Relaxed structures: SrAuP

In SrAuP, every Sr atom was replaced by Ca, Ba or Eu. Each began in the structure of SrAuP, and the atoms and the lattice relaxed within its symmetry.

SrAuP (I-4m2), relaxed in AM05 (Quantum ESPRESSO):
{"group": "I-4m2", "cell": {"a": 4.284, "c": 14.842}, "sites": [["Au", "4e", 0, 0, 0.0907], ["P", "4f", 0, 0.5, 0.6722], ["Sr", "2b", 0, 0, 0.5], ["Sr", "2c", 0, 0.5, 0.25]]}

SrAuP (I-4m2), relaxed in HISS (our DFT code):
{"group": "I-4m2", "cell": {"a": 4.315, "c": 14.95}, "sites": [["Au", "4e", 0, 0, 0.4095], ["P", "4f", 0, 0.5, 0.1733], ["Sr", "2a", 0, 0, 0], ["Sr", "2d", 0, 0.5, 0.75]]}

SrAuP (I-4m2), relaxed in HSE06 (our DFT code):
{"group": "I-4m2", "cell": {"a": 4.323, "c": 14.992}, "sites": [["Au", "4e", 0, 0, 0.4096], ["P", "4f", 0, 0.5, 0.1729], ["Sr", "2a", 0, 0, 0], ["Sr", "2d", 0, 0.5, 0.75]]}

SrAuP (I-4m2), relaxed in LDA (SIESTA):
{"group": "I-4m2", "cell": {"a": 4.24, "c": 14.808}, "sites": [["Au", "4e", 0, 0, 0.4101], ["P", "4f", 0, 0.5, 0.1727], ["Sr", "2a", 0, 0, 0], ["Sr", "2d", 0, 0.5, 0.75]]}

CaAuP (I-4m2), relaxed in r2SCAN (our DFT code):
{"group": "I-4m2", "cell": {"a": 4.152, "c": 14.795}, "sites": [["Au", "4e", 0, 0, 0.4098], ["Ca", "2a", 0, 0, 0], ["Ca", "2d", 0, 0.5, 0.75], ["P", "4f", 0, 0.5, 0.1735]]}

CaAuP (I-4m2), relaxed in HSE06 (our DFT code):
{"group": "I-4m2", "cell": {"a": 4.162, "c": 14.803}, "sites": [["Au", "4e", 0, 0, 0.4094], ["Ca", "2a", 0, 0, 0], ["Ca", "2d", 0, 0.5, 0.75], ["P", "4f", 0, 0.5, 0.1739]]}

BaAuP (I-4m2), relaxed in AM05 (Quantum ESPRESSO):
{"group": "I-4m2", "cell": {"a": 4.469, "c": 15.034}, "sites": [["Au", "4e", 0, 0, 0.4099], ["Ba", "2a", 0, 0, 0], ["Ba", "2d", 0, 0.5, 0.75], ["P", "4f", 0, 0.5, 0.1728]]}

BaAuP (I-4m2), relaxed in HISS (our DFT code):
{"group": "I-4m2", "cell": {"a": 4.5, "c": 15.15}, "sites": [["Au", "4e", 0, 0, 0.4102], ["Ba", "2a", 0, 0, 0], ["Ba", "2d", 0, 0.5, 0.75], ["P", "4f", 0, 0.5, 0.1744]]}

BaAuP (I-4m2), relaxed in HSE06 (our DFT code):
{"group": "I-4m2", "cell": {"a": 4.507, "c": 15.191}, "sites": [["Au", "4e", 0, 0, 0.4103], ["Ba", "2a", 0, 0, 0], ["Ba", "2d", 0, 0.5, 0.75], ["P", "4f", 0, 0.5, 0.1739]]}

BaAuP (I-4m2), relaxed in LDA (SIESTA):
{"group": "I-4m2", "cell": {"a": 4.422, "c": 14.979}, "sites": [["Au", "4e", 0, 0, 0.4105], ["Ba", "2a", 0, 0, 0], ["Ba", "2d", 0, 0.5, 0.75], ["P", "4f", 0, 0.5, 0.1729]]}

EuAuP (I-4m2), spin-polarized, relaxed in PBEsol (our DFT code):
{"group": "I-4m2", "cell": {"a": 4.154, "c": 14.801}, "sites": [["Au", "4e", 0, 0, 0.4102], ["Eu", "2a", 0, 0, 0], ["Eu", "2d", 0, 0.5, 0.75], ["P", "4f", 0, 0.5, 0.1736]]}

EuAuP (I-4m2), spin-polarized, relaxed in r2SCAN (our DFT code):
{"group": "I-4m2", "cell": {"a": 4.226, "c": 14.928}, "sites": [["Au", "4e", 0, 0, 0.4102], ["Eu", "2a", 0, 0, 0], ["Eu", "2d", 0, 0.5, 0.75], ["P", "4f", 0, 0.5, 0.1736]]}

EuAuP (I-4m2), spin-polarized, relaxed in HSE06 (our DFT code):
{"group": "I-4m2", "cell": {"a": 4.281, "c": 14.94}, "sites": [["Au", "4e", 0, 0, 0.4097], ["Eu", "2a", 0, 0, 0], ["Eu", "2d", 0, 0.5, 0.75], ["P", "4f", 0, 0.5, 0.1734]]}

BaAuP (I-4m2), held on the lattice of SrAuP, relaxed in PBEsol (our DFT code):
{"group": "I-4m2", "cell": {"a": 4.277, "c": 14.828}, "sites": [["Au", "4e", 0, 0, 0.4102], ["Ba", "2a", 0, 0, 0], ["Ba", "2d", 0, 0.5, 0.75], ["P", "4f", 0, 0.5, 0.1731]]}

BaAuP (I-4m2), held on the lattice of SrAuP, relaxed in r2SCAN (our DFT code):
{"group": "I-4m2", "cell": {"a": 4.318, "c": 14.985}, "sites": [["Au", "4e", 0, 0, 0.4107], ["Ba", "2a", 0, 0, 0], ["Ba", "2d", 0, 0.5, 0.75], ["P", "4f", 0, 0.5, 0.1737]]}

BaAuP (I-4m2), held on the lattice of SrAuP, relaxed in HSE06 (our DFT code):
{"group": "I-4m2", "cell": {"a": 4.323, "c": 14.995}, "sites": [["Au", "4e", 0, 0, 0.0895], ["Ba", "2b", 0, 0, 0.5], ["Ba", "2c", 0, 0.5, 0.25], ["P", "4f", 0, 0.5, 0.6739]]}
